WMoCSi (P3m1)

The starting structure is that of MoC (P-6m2), with 1/2 of the Mo replaced by W and 1/2 of the C replaced by Si in one ordered arrangement.

Structure relaxed by PBEsol in the program GPAW. Relaxed separately: the machine-learned potential PET-MAD-S 1.6, r2SCAN (VASP) and PBE (VASP).

Computing times, on virtual CPUs of a shared server
Method | k-points | One run
PBEsol (GPAW) | 14×14×6 | 61 s on 2 CPUs
PBE (VASP) | 14×14×6 | not given
r2SCAN (VASP) | 14×14×6 | not given
PET-MAD-S 1.6 | n/a | under 1 s on 1 CPU
One run is the wall time to compute the 4-atom cell from scratch, at fixed geometry with those k-points, plus any analysis of its bands, orbitals and charges, which differs between methods.

The density of states is a broadened average over interpolated bands, and can be 20% or more from the value at the Fermi level itself. The formation energy's elemental references include diamond-cubic C. The Fermi velocity is from interpolated bands, which at times puts it 10 to 20% too low.

The crystal is trigonal (P3m1). Its primitive cell in POSCAR format:
WMoCSi
1.0
1.4806 2.5645 0
-2.9612 0 0
0 0 6.5095
C Si Mo W
1 1 1 1
Direct
0.6667 0.3333 0.7499
0.6667 0.3333 0.2532
0 0 0.5351
0 0 0.9618

Property | Method and value
Formation energy (eV/atom) | PBEsol gives −0.114, PET-MAD-S 1.6 gives −0.140, r2SCAN gives −0.037, PBE gives −0.065
Volume per atom (Å³) | PBEsol gives 12.36, PET-MAD-S 1.6 gives 12.49, r2SCAN gives 12.50, PBE gives 12.68
Bulk modulus (GPa) | PBEsol gives 287, PET-MAD-S 1.6 gives 261
Density of states at E_F (states/eV per atom) | PBEsol gives 0.35, r2SCAN gives 0.31, PBE gives 0.35
Shear modulus (GPa) | PBEsol gives 171, PET-MAD-S 1.6 gives 142
Debye temperature from elasticity (K) | PBEsol gives 571, PET-MAD-S 1.6 gives 521
Highest phonon at Γ (cm⁻¹) | PBEsol gives 618, PET-MAD-S 1.6 gives 643
Mean Fermi velocity (10⁵ m/s) | PBEsol gives 4.4, r2SCAN gives 4.6, PBE gives 4.3

It has no band gap in PBEsol, and the states at the Fermi level are mainly Mo d and W d.

At 0 K, PBEsol finds no imaginary vibration at the zone centre.